Crystal record: HfVPtS6 (P3m1)

This crystal was modelled from HfTiPtS6 (P3m1; itself made from HfS2 by substitution) by replacing Ti by Nb, then replacing Nb by V.

How was it computed?
We optimised the atoms and lattice with plane-wave r2SCAN+rVV10 in our DFT code, keeping the symmetry. For comparison we relaxed it with rVV10 (our DFT code).

Computing times, on virtual CPUs of a shared AMD EPYC server
Method | k-points | One run
r2SCAN+rVV10 (our DFT code) | 11×11×2 | 81 s on 2 CPUs
rVV10 (our DFT code) | 11×11×2 | 96 s on 1 CPU
r2SCAN (our DFT code) | 11×11×2 | 1.9 min on 1 CPU
OFR2 (VASP) | 11×11×2 | not given
HSE06 (our DFT code) | 10×10×2 | 2.3 min on 8 CPUs
PBEsol+DMFT (w2dynamics) | 12×12×2 | not given
One run is the wall time to compute the 9-atom cell from scratch, at fixed geometry with those k-points, plus any analysis of its bands, orbitals and charges, which differs between methods. DMFT's k-points and times are for primitive cells, which can have fewer atoms, and one run covers its bands and all the iterations of its loop.

A machine-learned potential finds that this structure, once disturbed, distorts and gains at least 10 meV per atom. The formation energy's elemental references include the S8 molecule. Bulk HfVPtS6 was computed with parallel spins. At its relaxed geometry under rVV10, the lower of two antiparallel starts ends within 15 meV per magnetic atom, so the true order is left open.

What does the calculation predict?
Method | Formation energy (eV/atom) | Spin moment per atom (μB) | Volume per atom (Å³) | Highest TO phonon at Γ (cm⁻¹)
r2SCAN+rVV10 | −1.127 | 0.11 | 19.64 | 351
rVV10 | −1.004 | 0.12 | 20.12 | 332

It has no band gap in r2SCAN+rVV10. It has none in HSE06 either. Dynamical mean-field theory (PBEsol+DMFT in w2dynamics; U = 4.9 eV and J = 0.64 eV on V d; a static U of 3 eV on S p) describes the paramagnet at 600 K. Such results depend on U and J, and some true Mott insulators stay metals. The paramagnet is a metal whose quasiparticles are damped, so its mass enhancement is rough. It has a mass enhancement of 1.8 and unscreened d moments of up to 1.0 μB.

What is known of its stability?
At 0 K, r2SCAN+rVV10 finds it unstable, with imaginary vibration at the zone centre (down to 158i cm⁻¹).

Where are the atoms?
data_HfVPtS6
_symmetry_space_group_name_H-M 'P3m1'
_symmetry_Int_Tables_number 156
_cell_length_a 3.505
_cell_length_b 3.505
_cell_length_c 16.612
_cell_angle_alpha 90
_cell_angle_beta 90
_cell_angle_gamma 120
loop_
_atom_site_label
_atom_site_fract_x
_atom_site_fract_y
_atom_site_fract_z
S1 0.6667 0.3333 0.25
S2 0.3333 0.6667 0.0886
S3 0.6667 0.3333 0.5758
S4 0.3333 0.6667 0.4007
S5 0.6667 0.3333 0.9296
S6 0.3333 0.6667 0.7556
V1 0 0 0.0088
Hf1 0 0 0.6658
Pt1 0 0 0.325